Relaxed structures: ZrO2

One point defect at a time was put into ZrO2: O vacancy; Zr vacancy; Li interstitial. The perfect cell has 48 atoms. Its lattice was held, and the atoms relaxed.

A neutral O vacancy in ZrO2 (P42/nmc), 48-atom cell, relaxed in PBEsol:
{"group": "Fmm2", "cell": {"a": 14.338, "b": 14.338, "c": 10.354}, "sites": [["O", "4a", 0, 0, 0.2159], ["O", "4a", 0, 0, 0.4754], ["O", "4a", 0, 0, 0.7346], ["O", "8b", 0.25, 0.25, 0.2244], ["O", "8b", 0.25, 0.25, 0.4754], ["O", "8c", 0, 0.2448, 0.7288], ["O", "8c", 0, 0.2496, 0.9784], ["O", "8d", 0.2402, 0, 0.2216], ["O", "8d", 0.2486, 0, 0.4729], ["O", "16e", 0.1215, 0.1277, 0.2754], ["O", "16e", 0.1229, 0.1191, 0.0241], ["O", "16e", 0.1247, 0.125, 0.5245], ["O", "16e", 0.1291, 0.1228, 0.774], ["Zr", "8c", 0, 0.1233, 0.6235], ["Zr", "8c", 0, 0.1284, 0.1285], ["Zr", "8d", 0.1198, 0, 0.8803], ["Zr", "8d", 0.1262, 0, 0.3725], ["Zr", "16e", 0.1248, 0.2479, 0.8742], ["Zr", "16e", 0.2497, 0.1241, 0.6242]]}

A neutral Zr vacancy in ZrO2 (P42/nmc), 48-atom cell, spin-polarized, relaxed in PBEsol:
{"group": "I-42m", "cell": {"a": 10.138, "c": 10.354}, "sites": [["O", "8i", 0.1231, 0.1231, 0.6018], ["O", "8i", 0.1271, 0.1271, 0.1124], ["O", "8i", 0.1274, 0.1274, 0.3515], ["O", "8i", 0.1383, 0.1383, 0.8512], ["O", "16j", 0.1177, 0.3757, 0.3962], ["O", "16j", 0.1286, 0.367, 0.1469], ["Zr", "2b", 0, 0, 0.5], ["Zr", "4c", 0, 0.5, 0], ["Zr", "8i", 0.2485, 0.2485, 0.9961], ["Zr", "16j", 0.0033, 0.248, 0.7507]]}

A neutral Li interstitial in ZrO2 (P42/nmc), 48-atom cell, relaxed in PBEsol:
{"group": "I-42m", "cell": {"a": 10.138, "c": 10.354}, "sites": [["Li", "2a", 0, 0, 0], ["O", "8i", 0.1144, 0.1144, 0.0934], ["O", "8i", 0.1233, 0.1233, 0.5998], ["O", "8i", 0.1267, 0.1267, 0.351], ["O", "8i", 0.1281, 0.1281, 0.8468], ["O", "16j", 0.119, 0.3761, 0.3948], ["O", "16j", 0.1245, 0.3697, 0.1451], ["Zr", "4d", 0, 0.5, 0.25], ["Zr", "4e", 0, 0, 0.2557], ["Zr", "8f", 0, 0.2609, 0], ["Zr", "8g", 0, 0.2489, 0.5], ["Zr", "8i", 0.2496, 0.2496, 0.749]]}
